V9Tc4P (P63/mmc)

The starting structure is that of Zr9Re4P (P63/mmc), with Zr replaced by V, and Re replaced by Tc.

Method
VASP relaxed the atoms and the lattice in PBE, with PBE PAW potentials (P, V_pv, Tc_pv), a 520 eV cutoff, Gaussian smearing of 0.1 eV and 4×4×3 k-points along the computed cell's own vectors. The spins are collinear and spin–orbit coupling is left out, so no moment has an orbital part. An atom's moment is the part within a sphere round it, so the atoms' moments needn't add up to the cell's.

Computing times, on virtual CPUs of a shared server
Method | k-points | Work | Runs | Total CPU time
PBE (VASP) | 4×4×3 | 1 cell of 28 atoms, relaxed | 4 | 2.6 h
A total includes any relaxation, mostly from another method's geometry, and further runs for band edges, spin states, other properties or references, whose cells and meshes can differ.

A machine-learned potential finds that the relaxed structure, once disturbed, distorts and gains about 15 meV per atom or more. The PBE formation energy is against the pure elements, each relaxed by the same method, and has no fitted corrections. In a test on known compounds, such values lay typically 0.05 eV per atom from measured enthalpies, and over 0.18 in one case of ten. It doesn't show whether the crystal is stable against other compounds.

Results
Net spin moment of the 28-atom cell: PBE gives 0.00 μB
Formation energy: PBE gives −0.093 eV/atom
Volume: PBE gives 14.27 Å³ per atom

In PBE the state given has no atom with a moment of 0.1 μB or more, and no gap or one of under 0.1 eV. Its spins started with sizes of 2.5 μB on V. The crystal was relaxed from a start with parallel spins. No antiparallel start was tried, and one might keep its moments. The relaxation kept the symmetry of the atoms and their starting spins. Any distortions of under 0.02 Å were then averaged out.

Structure
The crystal is hexagonal (P63/mmc). Its 28-atom cell in fractional coordinates:
a, b, c = 7.525, 7.525, 8.145 Å; α, β, γ = 90°, 90°, 120°
P 0.6667 0.3333 0.75
P 0.3333 0.6667 0.25
V 0.7891 0.5783 0.9628
V 0.4217 0.2109 0.9628
V 0.7891 0.2109 0.9628
V 0.2109 0.4217 0.0372
V 0.5783 0.7891 0.0372
V 0.2109 0.7891 0.0372
V 0.2109 0.4217 0.4628
V 0.5783 0.7891 0.4628
V 0.2109 0.7891 0.4628
V 0.7891 0.5783 0.5372
V 0.4217 0.2109 0.5372
V 0.7891 0.2109 0.5372
V 0.4739 0.9478 0.75
V 0.0522 0.5261 0.75
V 0.4739 0.5261 0.75
V 0.5261 0.0522 0.25
V 0.9478 0.4739 0.25
V 0.5261 0.4739 0.25
Tc 0.1217 0.2433 0.75
Tc 0.7567 0.8783 0.75
Tc 0.1217 0.8783 0.75
Tc 0.8783 0.7567 0.25
Tc 0.2433 0.1217 0.25
Tc 0.8783 0.1217 0.25
Tc 0 0 0
Tc 0 0 0.5

Spin moments in μB, in the same order of atoms:
PBE: 0.00 0.00 0.00 0.00 0.00 0.00 0.00 0.00 0.00 0.00 0.00 0.00 0.00 0.00 0.00 0.00 0.00 0.00 0.00 0.00 0.00 0.00 0.00 0.00 0.00 0.00 0.00 0.00